Magnetic moments of Mn2OF3 (Imma)

The starting structure is Materials Project mp-755331.

Method
VASP relaxed the atoms and the lattice in PBE+U, with PBE PAW potentials (O, F, Mn_pv), a 520 eV cutoff, Gaussian smearing of 0.05 eV, U = 3.9 eV on Mn d and 5×5×5 k-points along the computed cell's own vectors. r2SCAN was run once at that geometry, with no U, from the same starting spins. The spins are collinear and spin–orbit coupling is left out, so no moment has an orbital part. An atom's moment is the part within a sphere round it, so the atoms' moments needn't add up to the cell's. In a test, such moments on V to Ni lay typically 0.2 to 0.4 μB from measured ordered moments. In a test, a search of spin orders like the one below ended with antiparallel spins for three in four known antiferromagnets, and with parallel ones for seven in eight ferromagnets.

Computing times, on virtual CPUs of a shared server
Method | k-points | Work | Runs | Total CPU time
PBE+U (VASP) | 5×5×5 | 1 cell of 12 atoms, relaxed | 4 | 58 min
r2SCAN (VASP) | 5×5×5 | 1 cell of 12 atoms, fixed geometry | 1 | 41 min
A total includes any relaxation, mostly from another method's geometry, and further runs for band edges, spin states, other properties or references, whose cells and meshes can differ.

The PBE+U formation energy is against the pure elements, each relaxed by the same method but with no U on Mn. It includes the fitted corrections of Wang et al. (2021) that the Materials Project uses: −0.687 eV for each O, −0.462 eV for each F and −1.668 eV for each Mn. In a test on known compounds, such values lay typically 0.05 eV per atom from measured enthalpies, and over 0.18 in one case of ten. It doesn't show whether the crystal is stable against other compounds.

Results
Property | Method and value
Net spin moment of the 12-atom cell | PBE+U gives 18.00 μB, r2SCAN gives 18.00 μB
Formation energy | PBE+U gives −2.648 eV/atom
Volume | PBE+U gives 12.49 Å³ per atom

In PBE+U the state given has parallel spins, and a gap at the computed k-points. Its spins started with sizes of 5 μB on Mn. The crystal was first relaxed from a start with parallel spins, and two other patterns of signs were then tried at that geometry. The first state is the one given. The nearest other had antiparallel spins that cancel, and lay 44 meV per atom of Mn above it. An order that wasn't tried may lie lower. The relaxation kept the symmetry of the atoms and their starting spins. Any distortions of under 0.02 Å were then averaged out.

Structure
The crystal is orthorhombic, Imma (No. 74), with a = 6.325 Å, b = 6.984 Å, c = 6.786 Å. These and the sites are of the conventional cell, and the computed one has 12 atoms.

Element | Site | Position | Spin moment in PBE+U (μB) | Spin moment in r2SCAN (μB)
O | 4e | 0, 1/4, 0.4131 | −0.10 | −0.02
F | 8g | 1/4, 0.0455, 3/4 | 0.04 | 0.06
F | 4e | 0, 1/4, 0.0316 | 0.04 | 0.07
Mn | 4c | 1/4, 1/4, 1/4 | 4.09 | 4.01
Mn | 4e | 0, 1/4, 0.7122 | 4.60 | 4.49